Relaxed structures: VCo

In VCo, every V atom was replaced by Zr or Ta. Each began in the structure of VCo, and the atoms and the lattice relaxed within its symmetry.

VCo (Pm-3m), spin-polarized, relaxed in optB86b-vdW (VASP):
{"group": "Pm-3m", "cell": {"a": 2.871}, "sites": [["Co", "1b", 0.5, 0.5, 0.5], ["V", "1a", 0, 0, 0]]}

ZrCo (Pm-3m), spin-polarized, not the ground state, relaxed in optB86b-vdW (VASP):
{"group": "Pm-3m", "cell": {"a": 3.157}, "sites": [["Co", "1b", 0.5, 0.5, 0.5], ["Zr", "1a", 0, 0, 0]]}

TaCo (Pm-3m), spin-polarized, not the ground state, relaxed in optB86b-vdW (VASP):
{"group": "Pm-3m", "cell": {"a": 3.055}, "sites": [["Co", "1b", 0.5, 0.5, 0.5], ["Ta", "1a", 0, 0, 0]]}

TaCo (Pm-3m), spin-polarized, not the ground state, relaxed in HSEsol (our DFT code):
{"group": "Pm-3m", "cell": {"a": 3.059}, "sites": [["Co", "1b", 0.5, 0.5, 0.5], ["Ta", "1a", 0, 0, 0]]}

TaCo (Pm-3m), held on the lattice of VCo, spin-polarized, relaxed in r2SCAN (our DFT code):
{"group": "Pm-3m", "cell": {"a": 2.889}, "sites": [["Co", "1b", 0.5, 0.5, 0.5], ["Ta", "1a", 0, 0, 0]]}

TaCo (Pm-3m), held on the lattice of VCo, spin-polarized, relaxed in PBEsol (our DFT code):
{"group": "Pm-3m", "cell": {"a": 2.858}, "sites": [["Co", "1b", 0.5, 0.5, 0.5], ["Ta", "1a", 0, 0, 0]]}

TaCo (Pm-3m), held on the lattice of VCo, spin-polarized, relaxed in optB86b-vdW (VASP):
{"group": "Pm-3m", "cell": {"a": 2.871}, "sites": [["Co", "1b", 0.5, 0.5, 0.5], ["Ta", "1a", 0, 0, 0]]}

TaCo (Pm-3m), held on the lattice of VCo, spin-polarized, relaxed in HSEsol (our DFT code):
{"group": "Pm-3m", "cell": {"a": 2.872}, "sites": [["Co", "1b", 0.5, 0.5, 0.5], ["Ta", "1a", 0, 0, 0]]}

TaCo (Pm-3m), held on the lattice of VCo, spin-polarized, relaxed in HSE06 (our DFT code):
{"group": "Pm-3m", "cell": {"a": 2.907}, "sites": [["Co", "1b", 0.5, 0.5, 0.5], ["Ta", "1a", 0, 0, 0]]}
